Relaxed structures: Cs2YAgF6

Biaxial strain was applied to Cs2YAgF6 in the (110) plane. Positive strain is tensile. The atoms and the rest of the lattice relaxed, so that the only stress is the imposed one.

Cs2YAgF6 (Fm-3m), relaxed in PBE (our DFT code):
{"group": "Fm-3m", "cell": {"a": 9.389}, "sites": [["Ag", "4a", 0, 0, 0], ["Cs", "8c", 0.25, 0.25, 0.25], ["F", "24e", 0, 0, 0.2674], ["Y", "4b", 0, 0, 0.5]]}

Cs2YAgF6 (Fm-3m), relaxed in WC (SIESTA):
{"group": "Fm-3m", "cell": {"a": 9.169}, "sites": [["Ag", "4a", 0, 0, 0], ["Cs", "8c", 0.25, 0.25, 0.25], ["F", "24e", 0, 0, 0.2647], ["Y", "4b", 0, 0, 0.5]]}

Cs2YAgF6 (Fm-3m), +1.5% biaxial strain in the (110) plane, relaxed in PBE (our DFT code):
{"group": "Immm", "cell": {"a": 6.529, "b": 6.739, "c": 9.53}, "sites": [["Ag", "2a", 0, 0, 0], ["Cs", "4j", 0, 0.5, 0.2522], ["F", "4i", 0, 0, 0.2704], ["F", "8n", 0.2354, 0.2309, 0.5], ["Y", "2c", 0, 0, 0.5]]}

Cs2YAgF6 (Fm-3m), +1.5% biaxial strain in the (110) plane, relaxed in r2SCAN (our DFT code):
{"group": "Immm", "cell": {"a": 6.408, "b": 6.618, "c": 9.36}, "sites": [["Ag", "2a", 0, 0, 0], ["Cs", "4j", 0, 0.5, 0.2528], ["F", "4i", 0, 0, 0.2679], ["F", "8n", 0.2378, 0.2331, 0.5], ["Y", "2c", 0, 0, 0.5]]}

Cs2YAgF6 (Fm-3m), +1.5% biaxial strain in the (110) plane, relaxed in WC (SIESTA):
{"group": "Immm", "cell": {"a": 6.368, "b": 6.581, "c": 9.306}, "sites": [["Ag", "2a", 0, 0, 0], ["Cs", "4j", 0, 0.5, 0.2523], ["F", "4i", 0, 0, 0.2674], ["F", "8n", 0.2386, 0.2333, 0.5], ["Y", "2c", 0, 0, 0.5]]}

Cs2YAgF6 (Fm-3m), +3% biaxial strain in the (110) plane, relaxed in PBE (our DFT code):
{"group": "Immm", "cell": {"a": 6.426, "b": 6.838, "c": 9.671}, "sites": [["Ag", "2a", 0, 0, 0], ["Cs", "4j", 0, 0.5, 0.2542], ["F", "4i", 0, 0, 0.2734], ["F", "8n", 0.2379, 0.2296, 0.5], ["Y", "2c", 0, 0, 0.5]]}

Cs2YAgF6 (Fm-3m), +3% biaxial strain in the (110) plane, relaxed in r2SCAN (our DFT code):
{"group": "Immm", "cell": {"a": 6.304, "b": 6.716, "c": 9.498}, "sites": [["Ag", "2a", 0, 0, 0], ["Cs", "4j", 0, 0.5, 0.2556], ["F", "4i", 0, 0, 0.2707], ["F", "8n", 0.2404, 0.2317, 0.5], ["Y", "2c", 0, 0, 0.5]]}

Cs2YAgF6 (Fm-3m), +3% biaxial strain in the (110) plane, relaxed in WC (SIESTA):
{"group": "Immm", "cell": {"a": 6.258, "b": 6.678, "c": 9.444}, "sites": [["Ag", "2a", 0, 0, 0], ["Cs", "4j", 0, 0.5, 0.2553], ["F", "4i", 0, 0, 0.2702], ["F", "8n", 0.2411, 0.232, 0.5], ["Y", "2c", 0, 0, 0.5]]}

Cs2YAgF6 (Fm-3m), +4.5% biaxial strain in the (110) plane, relaxed in PBE (our DFT code):
{"group": "Immm", "cell": {"a": 6.332, "b": 6.938, "c": 9.812}, "sites": [["Ag", "2a", 0, 0, 0], ["Cs", "4j", 0, 0.5, 0.2563], ["F", "4i", 0, 0, 0.2764], ["F", "8n", 0.24, 0.2284, 0.5], ["Y", "2c", 0, 0, 0.5]]}

Cs2YAgF6 (Fm-3m), +4.5% biaxial strain in the (110) plane, relaxed in r2SCAN (our DFT code):
{"group": "Immm", "cell": {"a": 6.207, "b": 6.814, "c": 9.636}, "sites": [["Ag", "2a", 0, 0, 0], ["Cs", "4j", 0, 0.5, 0.2585], ["F", "4i", 0, 0, 0.2736], ["F", "8n", 0.2425, 0.2306, 0.5], ["Y", "2c", 0, 0, 0.5]]}

Cs2YAgF6 (Fm-3m), +4.5% biaxial strain in the (110) plane, relaxed in WC (SIESTA):
{"group": "Immm", "cell": {"a": 6.162, "b": 6.775, "c": 9.581}, "sites": [["Ag", "2a", 0, 0, 0], ["Cs", "4j", 0, 0.5, 0.2579], ["F", "4i", 0, 0, 0.273], ["F", "8n", 0.2432, 0.2308, 0.5], ["Y", "2c", 0, 0, 0.5]]}

Cs2YAgF6 (Fm-3m), +4.5% biaxial strain in the (110) plane, other dimensions held, relaxed in PBE (our DFT code):
{"group": "Immm", "cell": {"a": 6.639, "b": 6.938, "c": 9.812}, "sites": [["Ag", "2a", 0, 0, 0], ["Cs", "4j", 0, 0.5, 0.2513], ["F", "4i", 0, 0, 0.2755], ["F", "8n", 0.2334, 0.2269, 0.5], ["Y", "2c", 0, 0, 0.5]]}

Cs2YAgF6 (Fm-3m), +4.5% biaxial strain in the (110) plane, other dimensions held, relaxed in r2SCAN (our DFT code):
{"group": "Immm", "cell": {"a": 6.521, "b": 6.814, "c": 9.636}, "sites": [["Ag", "2a", 0, 0, 0], ["Cs", "4j", 0, 0.5, 0.2531], ["F", "4i", 0, 0, 0.2727], ["F", "8n", 0.2355, 0.2298, 0.5], ["Y", "2c", 0, 0, 0.5]]}

Cs2YAgF6 (Fm-3m), +4.5% biaxial strain in the (110) plane, other dimensions held, relaxed in WC (SIESTA):
{"group": "Immm", "cell": {"a": 6.483, "b": 6.775, "c": 9.581}, "sites": [["Ag", "2a", 0, 0, 0], ["Cs", "4j", 0, 0.5, 0.2516], ["F", "4i", 0, 0, 0.2721], ["F", "8n", 0.2363, 0.2297, 0.5], ["Y", "2c", 0, 0, 0.5]]}
